Relaxed structures: YTiVIr2

In YTiVIr2, a fraction x of the Y atoms was replaced by Sc. Every composition used one cell of 10 atoms with 2 of these sites, and the atoms and the lattice relaxed.

YTiVIr2 (F222), relaxed in r2SCAN (our DFT code):
{"group": "F222", "cell": {"a": 5.973, "b": 5.977, "c": 10.377}, "sites": [["Ir", "8g", 0, 0, 0.3759], ["Ti", "4d", 0.25, 0.25, 0.75], ["V", "4c", 0.25, 0.25, 0.25], ["Y", "4a", 0, 0, 0]]}

YTiVIr2 (started in F222), relaxed in PBEsol (our DFT code) (doubtful: it relaxed to a cell whose proportions differ from the given one's by over 8%):
{"group": "I-4m2", "cell": {"a": 4.194, "c": 10.311}, "sites": [["Ir", "4e", 0, 0, 0.376], ["Ti", "2c", 0, 0.5, 0.25], ["V", "2d", 0, 0.5, 0.75], ["Y", "2a", 0, 0, 0]]}

YTiVIr2 (started in F222), relaxed in vdW-DF3-opt2 (Quantum ESPRESSO):
{"group": "I-4m2", "cell": {"a": 4.209, "c": 10.382}, "sites": [["Ir", "4e", 0, 0, 0.3755], ["Ti", "2c", 0, 0.5, 0.25], ["V", "2d", 0, 0.5, 0.75], ["Y", "2a", 0, 0, 0]]}

YTiVIr2 (F222), relaxed in r2SCAN+SOC (our DFT code):
{"group": "F222", "cell": {"a": 5.962, "b": 5.964, "c": 10.405}, "sites": [["Ir", "8g", 0, 0, 0.3767], ["Ti", "4d", 0.25, 0.25, 0.75], ["V", "4c", 0.25, 0.25, 0.25], ["Y", "4a", 0, 0, 0]]}

YTiVIr2 (F222), relaxed in HSE12s (our DFT code):
{"group": "F222", "cell": {"a": 5.948, "b": 5.955, "c": 10.307}, "sites": [["Ir", "8g", 0, 0, 0.3753], ["Ti", "4d", 0.25, 0.25, 0.75], ["V", "4c", 0.25, 0.25, 0.25], ["Y", "4a", 0, 0, 0]]}

YTiVIr2 (F222), relaxed in HSE06 (our DFT code):
{"group": "F222", "cell": {"a": 5.958, "b": 5.965, "c": 10.318}, "sites": [["Ir", "8g", 0, 0, 0.3755], ["Ti", "4d", 0.25, 0.25, 0.75], ["V", "4c", 0.25, 0.25, 0.25], ["Y", "4a", 0, 0, 0]]}

YTiVIr2 (F222), relaxed in LDA (SIESTA):
{"group": "F222", "cell": {"a": 5.886, "b": 5.889, "c": 10.238}, "sites": [["Ir", "8g", 0, 0, 0.3757], ["Ti", "4c", 0.25, 0.25, 0.25], ["V", "4d", 0.25, 0.25, 0.75], ["Y", "4a", 0, 0, 0]]}

YScTi2V2Ir4 (C222), relaxed in vdW-DF3-opt2 (Quantum ESPRESSO):
{"group": "C222", "cell": {"a": 5.897, "b": 10.355, "c": 5.907}, "sites": [["Ir", "4g", 0, 0.3772, 0], ["Ir", "4h", 0, 0.1233, 0.5], ["Sc", "2a", 0, 0, 0], ["Ti", "4k", 0.25, 0.25, 0.2479], ["V", "4k", 0.25, 0.25, 0.7516], ["Y", "2c", 0, 0.5, 0.5]]}

YScTi2V2Ir4 (C222), relaxed in r2SCAN+SOC (our DFT code):
{"group": "C222", "cell": {"a": 5.907, "b": 10.374, "c": 5.915}, "sites": [["Ir", "4g", 0, 0.3782, 0], ["Ir", "4h", 0, 0.1222, 0.5], ["Sc", "2a", 0, 0, 0], ["Ti", "4k", 0.25, 0.25, 0.2478], ["V", "4k", 0.25, 0.25, 0.7518], ["Y", "2c", 0, 0.5, 0.5]]}

YScTi2V2Ir4 (C222), relaxed in HSE12s (our DFT code):
{"group": "C222", "cell": {"a": 5.898, "b": 10.276, "c": 5.902}, "sites": [["Ir", "4g", 0, 0.3771, 0], ["Ir", "4h", 0, 0.1232, 0.5], ["Sc", "2a", 0, 0, 0], ["Ti", "4k", 0.25, 0.25, 0.248], ["V", "4k", 0.25, 0.25, 0.7518], ["Y", "2c", 0, 0.5, 0.5]]}

YScTi2V2Ir4 (C222), relaxed in HSE06 (our DFT code):
{"group": "C222", "cell": {"a": 5.909, "b": 10.286, "c": 5.914}, "sites": [["Ir", "4g", 0, 0.3772, 0], ["Ir", "4h", 0, 0.1229, 0.5], ["Sc", "2a", 0, 0, 0], ["Ti", "4k", 0.25, 0.25, 0.248], ["V", "4k", 0.25, 0.25, 0.7518], ["Y", "2c", 0, 0.5, 0.5]]}

YScTi2V2Ir4 (C222), relaxed in LDA (SIESTA):
{"group": "C222", "cell": {"a": 5.835, "b": 10.213, "c": 5.841}, "sites": [["Ir", "4g", 0, 0.3773, 0], ["Ir", "4h", 0, 0.1232, 0.5], ["Sc", "2a", 0, 0, 0], ["Ti", "4k", 0.25, 0.25, 0.2479], ["V", "4k", 0.25, 0.25, 0.7516], ["Y", "2c", 0, 0.5, 0.5]]}

ScTiVIr2 (I-4m2), relaxed in r2SCAN (our DFT code):
{"group": "I-4m2", "cell": {"a": 4.15, "c": 10.314}, "sites": [["Ir", "4e", 0, 0, 0.3787], ["Sc", "2a", 0, 0, 0], ["Ti", "2c", 0, 0.5, 0.25], ["V", "2d", 0, 0.5, 0.75]]}

ScTiVIr2 (started in I-4m2), relaxed in PBEsol (our DFT code) (doubtful: it relaxed to a cell whose proportions differ from the given one's by over 8%):
{"group": "F222", "cell": {"a": 5.826, "b": 5.829, "c": 10.272}, "sites": [["Ir", "8g", 0, 0, 0.3787], ["Sc", "4a", 0, 0, 0], ["Ti", "4d", 0.25, 0.25, 0.75], ["V", "4c", 0.25, 0.25, 0.25]]}

ScTiVIr2 (started in I-4m2), relaxed in vdW-DF3-opt2 (Quantum ESPRESSO):
{"group": "F222", "cell": {"a": 5.844, "b": 5.848, "c": 10.34}, "sites": [["Ir", "8g", 0, 0, 0.3784], ["Sc", "4a", 0, 0, 0], ["Ti", "4d", 0.25, 0.25, 0.75], ["V", "4c", 0.25, 0.25, 0.25]]}

ScTiVIr2 (started in I-4m2), relaxed in LDA (SIESTA):
{"group": "F222", "cell": {"a": 5.781, "b": 5.784, "c": 10.197}, "sites": [["Ir", "8g", 0, 0, 0.3785], ["Sc", "4a", 0, 0, 0], ["Ti", "4d", 0.25, 0.25, 0.75], ["V", "4c", 0.25, 0.25, 0.25]]}
